Relaxed structures: LiLa2FeO6

In LiLa2FeO6, one La atom in 8 was replaced by Ti, Y or Lu. All runs used one cell of 40 atoms, in which the atoms and the lattice relaxed.

Ti substituting for La in LiLa2FeO6 (R-3), 1 in 8, spin-polarized, not the ground state, relaxed in HSE06:
{"group": "R3", "cell": {"a": 10.911, "c": 13.118}, "sites": [["Fe", "3a", 0, 0, 0.5056], ["Fe", "9b", 0.1648, 0.3437, 0.8309], ["La", "3a", 0, 0, 0.7423], ["La", "9b", 0.0024, 0.4984, 0.7494], ["La", "9b", 0.1668, 0.8316, 0.5797], ["Li", "3a", 0, 0, 0.0105], ["Li", "9b", 0.0099, 0.505, 0.9965], ["O", "9b", 0.0033, 0.2865, 0.2344], ["O", "9b", 0.0083, 0.7162, 0.7646], ["O", "9b", 0.013, 0.2253, 0.7522], ["O", "9b", 0.0449, 0.1507, 0.4161], ["O", "9b", 0.0717, 0.8751, 0.9176], ["O", "9b", 0.1594, 0.1125, 0.5842], ["O", "9b", 0.1759, 0.1567, 0.2508], ["O", "9b", 0.1883, 0.0656, 0.0707], ["Ti", "3a", 0, 0, 0.3004]]}

Ti substituting for La in LiLa2FeO6 (R-3), 1 in 8, spin-polarized, not the ground state, relaxed in PBEsol:
{"group": "R3", "cell": {"a": 10.82, "c": 13.013}, "sites": [["Fe", "3a", 0, 0, 0.5073], ["Fe", "9b", 0.1646, 0.3427, 0.8305], ["La", "3a", 0, 0, 0.7502], ["La", "9b", 0.0068, 0.5013, 0.7492], ["La", "9b", 0.1669, 0.336, 0.5799], ["Li", "3a", 0, 0, 0.0049], ["Li", "9b", 0.0081, 0.5045, 0.9989], ["O", "9b", 0.004, 0.2852, 0.2362], ["O", "9b", 0.0052, 0.7167, 0.7624], ["O", "9b", 0.0104, 0.2256, 0.7505], ["O", "9b", 0.0442, 0.1505, 0.417], ["O", "9b", 0.0703, 0.8803, 0.9162], ["O", "9b", 0.1587, 0.1106, 0.5842], ["O", "9b", 0.1726, 0.6837, 0.9178], ["O", "9b", 0.1853, 0.0677, 0.0705], ["Ti", "3a", 0, 0, 0.2977]]}

Ti substituting for La in LiLa2FeO6 (R-3), 1 in 8, spin-polarized, not the ground state, relaxed in r2SCAN:
{"group": "R3", "cell": {"a": 10.903, "c": 13.122}, "sites": [["Fe", "3a", 0, 0, 0.5061], ["Fe", "9b", 0.1646, 0.3431, 0.8306], ["La", "3a", 0, 0, 0.7459], ["La", "9b", 0.0045, 0.5001, 0.7497], ["La", "9b", 0.1673, 0.3349, 0.5798], ["Li", "3a", 0, 0, 0.0071], ["Li", "9b", 0.0086, 0.5041, 0.9979], ["O", "9b", 0.0029, 0.2849, 0.2359], ["O", "9b", 0.007, 0.7175, 0.763], ["O", "9b", 0.0117, 0.2264, 0.7511], ["O", "9b", 0.0455, 0.1513, 0.4163], ["O", "9b", 0.0711, 0.8783, 0.9165], ["O", "9b", 0.1601, 0.1113, 0.5838], ["O", "9b", 0.1735, 0.6843, 0.9176], ["O", "9b", 0.1862, 0.0671, 0.0713], ["Ti", "3a", 0, 0, 0.2997]]}

Ti substituting for La in LiLa2FeO6 (R-3), 1 in 8, spin-polarized, not the ground state, relaxed in r2SCAN+rVV10:
{"group": "R3", "cell": {"a": 10.849, "c": 13.064}, "sites": [["Fe", "3a", 0, 0, 0.506], ["Fe", "9b", 0.1649, 0.343, 0.8308], ["La", "3a", 0, 0, 0.7474], ["La", "9b", 0.0053, 0.5007, 0.7501], ["La", "9b", 0.1668, 0.3344, 0.58], ["Li", "3a", 0, 0, 0.0053], ["Li", "9b", 0.0081, 0.5044, 0.9983], ["O", "9b", 0.0024, 0.2835, 0.2371], ["O", "9b", 0.0062, 0.7185, 0.7622], ["O", "9b", 0.0109, 0.2275, 0.751], ["O", "9b", 0.0463, 0.1517, 0.4159], ["O", "9b", 0.0707, 0.8801, 0.916], ["O", "9b", 0.1609, 0.1103, 0.5836], ["O", "9b", 0.1711, 0.683, 0.9175], ["O", "9b", 0.185, 0.0679, 0.0716], ["Ti", "3a", 0, 0, 0.2993]]}

Y substituting for La in LiLa2FeO6 (R-3), 1 in 8, spin-polarized, not the ground state, relaxed in HSE06:
{"group": "R3", "cell": {"a": 10.89, "c": 13.001}, "sites": [["Fe", "3a", 0, 0, 0.4995], ["Fe", "9b", 0.1672, 0.3365, 0.8334], ["La", "3a", 0, 0, 0.7494], ["La", "9b", 0.0042, 0.5023, 0.7513], ["La", "9b", 0.1669, 0.336, 0.5827], ["Li", "3a", 0, 0, 0.0032], ["Li", "9b", 0.002, 0.5014, 0.9997], ["O", "9b", 0.0081, 0.7258, 0.7566], ["O", "9b", 0.0114, 0.2282, 0.7518], ["O", "9b", 0.0462, 0.1528, 0.416], ["O", "9b", 0.0583, 0.3854, 0.9102], ["O", "9b", 0.0651, 0.8847, 0.915], ["O", "9b", 0.1285, 0.679, 0.915], ["O", "9b", 0.1561, 0.1079, 0.5792], ["O", "9b", 0.1786, 0.0644, 0.0834], ["Y", "3a", 0, 0, 0.2653]]}

Y substituting for La in LiLa2FeO6 (R-3), 1 in 8, spin-polarized, not the ground state, relaxed in PBEsol:
{"group": "R3", "cell": {"a": 10.825, "c": 12.897}, "sites": [["Fe", "3a", 0, 0, 0.4993], ["Fe", "9b", 0.1671, 0.3362, 0.8335], ["La", "3a", 0, 0, 0.7496], ["La", "9b", 0.004, 0.5021, 0.7513], ["La", "9b", 0.1669, 0.3357, 0.5824], ["Li", "3a", 0, 0, 0.0023], ["Li", "9b", 0.0016, 0.5013, 0.9997], ["O", "9b", 0.0067, 0.7262, 0.7558], ["O", "9b", 0.0102, 0.2287, 0.7509], ["O", "9b", 0.0476, 0.1545, 0.4153], ["O", "9b", 0.0582, 0.3863, 0.9113], ["O", "9b", 0.0648, 0.8866, 0.9154], ["O", "9b", 0.1265, 0.6776, 0.916], ["O", "9b", 0.1578, 0.1079, 0.5799], ["O", "9b", 0.176, 0.0642, 0.0838], ["Y", "3a", 0, 0, 0.2628]]}

Y substituting for La in LiLa2FeO6 (R-3), 1 in 8, spin-polarized, not the ground state, relaxed in r2SCAN:
{"group": "R3", "cell": {"a": 10.889, "c": 13.021}, "sites": [["Fe", "3a", 0, 0, 0.4987], ["Fe", "9b", 0.1672, 0.3365, 0.8336], ["La", "3a", 0, 0, 0.7498], ["La", "9b", 0.003, 0.5015, 0.7511], ["La", "9b", 0.1667, 0.3351, 0.5826], ["Li", "3a", 0, 0, 0.0026], ["Li", "9b", 0.0018, 0.5013, 0.9996], ["O", "9b", 0.008, 0.7274, 0.7556], ["O", "9b", 0.0104, 0.2298, 0.7518], ["O", "9b", 0.0493, 0.1542, 0.4155], ["O", "9b", 0.0593, 0.3865, 0.9116], ["O", "9b", 0.0651, 0.8862, 0.9151], ["O", "9b", 0.1258, 0.6777, 0.9153], ["O", "9b", 0.1574, 0.1061, 0.5792], ["O", "9b", 0.1758, 0.0639, 0.0851], ["Y", "3a", 0, 0, 0.2611]]}

Y substituting for La in LiLa2FeO6 (R-3), 1 in 8, spin-polarized, not the ground state, relaxed in r2SCAN+rVV10:
{"group": "R3", "cell": {"a": 10.834, "c": 12.974}, "sites": [["Fe", "3a", 0, 0, 0.4981], ["Fe", "9b", 0.1672, 0.3365, 0.8338], ["La", "3a", 0, 0, 0.75], ["La", "9b", 0.0018, 0.5007, 0.7508], ["La", "9b", 0.1665, 0.3343, 0.5827], ["Li", "3a", 0, 0, 0.002], ["Li", "9b", 0.0016, 0.5013, 0.9995], ["O", "9b", 0.0081, 0.7288, 0.7548], ["O", "9b", 0.0096, 0.2312, 0.7519], ["O", "9b", 0.0523, 0.1553, 0.4155], ["O", "9b", 0.0605, 0.3875, 0.9126], ["O", "9b", 0.0652, 0.8874, 0.915], ["O", "9b", 0.1235, 0.6766, 0.9153], ["O", "9b", 0.1582, 0.1044, 0.5793], ["O", "9b", 0.1738, 0.0635, 0.0865], ["Y", "3a", 0, 0, 0.2568]]}

Lu substituting for La in LiLa2FeO6 (R-3), 1 in 8, spin-polarized, not the ground state, relaxed in HSE06:
{"group": "R3", "cell": {"a": 10.893, "c": 13.023}, "sites": [["Fe", "3a", 0, 0, 0.5012], ["Fe", "9b", 0.1674, 0.3373, 0.833], ["La", "3a", 0, 0, 0.7496], ["La", "9b", 0.007, 0.5039, 0.7516], ["La", "9b", 0.1667, 0.3368, 0.5821], ["Li", "3a", 0, 0, 0.0038], ["Li", "9b", 0.0029, 0.5019, 0.9998], ["Lu", "3a", 0, 0, 0.2746], ["O", "9b", 0.0066, 0.7244, 0.7581], ["O", "9b", 0.0116, 0.2276, 0.7515], ["O", "9b", 0.0437, 0.1518, 0.4162], ["O", "9b", 0.0574, 0.3861, 0.9082], ["O", "9b", 0.0664, 0.8847, 0.9151], ["O", "9b", 0.1334, 0.6797, 0.9148], ["O", "9b", 0.1558, 0.1089, 0.5798], ["O", "9b", 0.1812, 0.0668, 0.0801]]}

Lu substituting for La in LiLa2FeO6 (R-3), 1 in 8, spin-polarized, not the ground state, relaxed in PBEsol:
{"group": "R3", "cell": {"a": 10.826, "c": 12.926}, "sites": [["Fe", "3a", 0, 0, 0.5016], ["Fe", "9b", 0.1675, 0.3373, 0.833], ["La", "3a", 0, 0, 0.7502], ["La", "9b", 0.0075, 0.5041, 0.7518], ["La", "9b", 0.1664, 0.3364, 0.5817], ["Li", "3a", 0, 0, 0.0027], ["Li", "9b", 0.0028, 0.502, 0.9999], ["Lu", "3a", 0, 0, 0.2747], ["O", "9b", 0.0048, 0.7243, 0.7576], ["O", "9b", 0.0105, 0.2281, 0.7503], ["O", "9b", 0.0447, 0.1534, 0.4159], ["O", "9b", 0.0573, 0.3874, 0.9089], ["O", "9b", 0.0664, 0.8867, 0.9153], ["O", "9b", 0.1326, 0.6786, 0.9158], ["O", "9b", 0.1575, 0.1091, 0.5807], ["O", "9b", 0.1794, 0.0674, 0.0795]]}

Lu substituting for La in LiLa2FeO6 (R-3), 1 in 8, spin-polarized, not the ground state, relaxed in r2SCAN:
{"group": "R3", "cell": {"a": 10.892, "c": 13.045}, "sites": [["Fe", "3a", 0, 0, 0.5009], ["Fe", "9b", 0.1675, 0.3377, 0.8331], ["La", "3a", 0, 0, 0.7503], ["La", "9b", 0.0065, 0.5035, 0.7516], ["La", "9b", 0.1663, 0.3361, 0.582], ["Li", "3a", 0, 0, 0.0035], ["Li", "9b", 0.0028, 0.5019, 0.9998], ["Lu", "3a", 0, 0, 0.2739], ["O", "9b", 0.0062, 0.7254, 0.7575], ["O", "9b", 0.0106, 0.2288, 0.7513], ["O", "9b", 0.0461, 0.1528, 0.4156], ["O", "9b", 0.0582, 0.3875, 0.9091], ["O", "9b", 0.0667, 0.8861, 0.9151], ["O", "9b", 0.1325, 0.6787, 0.9151], ["O", "9b", 0.1571, 0.1075, 0.5798], ["O", "9b", 0.1795, 0.067, 0.0805]]}

Lu substituting for La in LiLa2FeO6 (R-3), 1 in 8, spin-polarized, not the ground state, relaxed in r2SCAN+rVV10:
{"group": "R3", "cell": {"a": 10.837, "c": 12.993}, "sites": [["Fe", "3a", 0, 0, 0.5002], ["Fe", "9b", 0.1676, 0.3377, 0.8333], ["La", "3a", 0, 0, 0.7504], ["La", "9b", 0.0059, 0.5031, 0.7515], ["La", "9b", 0.1663, 0.3357, 0.582], ["Li", "3a", 0, 0, 0.0028], ["Li", "9b", 0.0026, 0.5019, 0.9997], ["Lu", "3a", 0, 0, 0.2713], ["O", "9b", 0.0059, 0.7268, 0.7569], ["O", "9b", 0.01, 0.2303, 0.7513], ["O", "9b", 0.0483, 0.1536, 0.4152], ["O", "9b", 0.0593, 0.3886, 0.91], ["O", "9b", 0.067, 0.8876, 0.9151], ["O", "9b", 0.1302, 0.6777, 0.9154], ["O", "9b", 0.1579, 0.1062, 0.5797], ["O", "9b", 0.1777, 0.0672, 0.0816]]}
